Computed properties of Sn5Ge4Si (R3m)

The starting structure is that of Ge (Fd-3m), with 1/2 of the Ge replaced by Sn and 1/10 of the Ge replaced by Si in one ordered arrangement.

How was it computed?
VASP relaxed the cell in PBE, with PBE PAW potentials (Si, Ge_d, Sn_d), a 520 eV cutoff, Gaussian smearing of 0.1 eV. A copy was also relaxed with the machine-learned potential SevenNet-l3i5.

Computing times, on virtual CPUs of a shared server
Method | k-points | One run
PBE (VASP) | 8×8×8 | 2.5 min on 12 CPUs
r2SCAN+rVV10 (VASP) | 8×8×8 | 17 min on 16 CPUs
SevenNet-l3i5 | n/a | under 1 s on 1 CPU
One run is the wall time to compute the 10-atom cell from scratch, at fixed geometry with those k-points, plus any analysis of its bands, orbitals and charges, which differs between methods.

The density of states is a broadened average over interpolated bands, and can be 20% or more from the value at the Fermi level itself.

What does the calculation predict?
Property | Method and value
Formation energy (eV/atom) | PBE gives 0.113, SevenNet-l3i5 gives 0.087
Volume per atom (Å³) | PBE gives 29.81, SevenNet-l3i5 gives 29.24
Bulk modulus (GPa) | SevenNet-l3i5 gives 48
Density of states at E_F (states/eV per atom) | PBE gives 0.16

It has no band gap in PBE, and the states at the Fermi level are mainly Sn p and Ge p.

What is known of its stability?
At 0 K, SevenNet-l3i5 finds no imaginary vibration in a supercell of 40 atoms. In PBE it is unstable against its elements.

Where are the atoms?
data_Sn5Ge4Si
_symmetry_space_group_name_H-M 'R3m'
_symmetry_Int_Tables_number 160
_cell_length_a 4.363
_cell_length_b 4.363
_cell_length_c 54.24
_cell_angle_alpha 90
_cell_angle_beta 90
_cell_angle_gamma 120
loop_
_atom_site_label
_atom_site_fract_x
_atom_site_fract_y
_atom_site_fract_z
Si1 0 0 0.9514
Ge1 0 0 0.4045
Ge2 0 0 0.7514
Ge3 0 0 0.7977
Ge4 0 0 0.1445
Sn1 0 0 0.9996
Sn2 0 0 0.3549
Sn3 0 0 0.1941
Sn4 0 0 0.5494
Sn5 0 0 0.6023